Trigonal AlBi2Se4 from first principles

This crystal was derived from InBi2Se4 (R-3m) by replacing In by Al.

How was it computed?
Structure relaxed by r2SCAN+rVV10 in a DFT program. Relaxed separately: rVV10.

Computing times, on virtual CPUs of a shared AMD EPYC server
Method | k-points | One run
r2SCAN+rVV10 | 9×9×9 | 1.7 min on 1 CPU
rVV10 | 9×9×9 | 59 s on 1 CPU
r2SCAN | 9×9×9 | 74 s on 1 CPU
HSE06 | 7×7×7 | 62 s on 8 CPUs
HISS | 7×7×7 | 75 s on 8 CPUs
One run is the wall time to compute the 7-atom cell from scratch, at fixed geometry with those k-points, plus any analysis of its bands, orbitals and charges, which differs between methods.

r2SCAN+rVV10: This metal's shear constants change too much with the k-mesh or smearing to give. The density of states is a broadened average over interpolated bands, and can be 20% or more from the value at the Fermi level itself.

What does the calculation predict?
Formation energy (eV/atom): r2SCAN+rVV10 gives −0.445, rVV10 gives −0.372
Volume per atom (Å³): r2SCAN+rVV10 gives 25.12, rVV10 gives 26.43
Density of states at E_F (states/eV per atom): r2SCAN+rVV10 gives 0.31, rVV10 gives 0.41
Highest phonon at Γ (cm⁻¹): rVV10 gives 288

It has no band gap in r2SCAN+rVV10, and the states at the Fermi level are mainly Bi p and Se p. It has none in HSE06 or HISS either. The tight-binding model GFN1-xTB has no result, as it relaxes the crystal to another structure.

What is known of its stability?
At 0 K, r2SCAN+rVV10 finds it unstable against strain.

Where are the atoms?
The crystal is trigonal (R-3m). Its primitive cell in extended XYZ format, in Å:
7
Lattice="1.9032 3.2964 0 -1.9032 3.2964 0 0 -2.1976 14.0162" pbc="T T T"
Se 0 0 5.749
Se 0 4.395 8.267
Se 0 0 12.638
Se 0 4.395 1.378
Al 0 0 0
Bi 0 2.198 3.971
Bi 0 2.198 10.045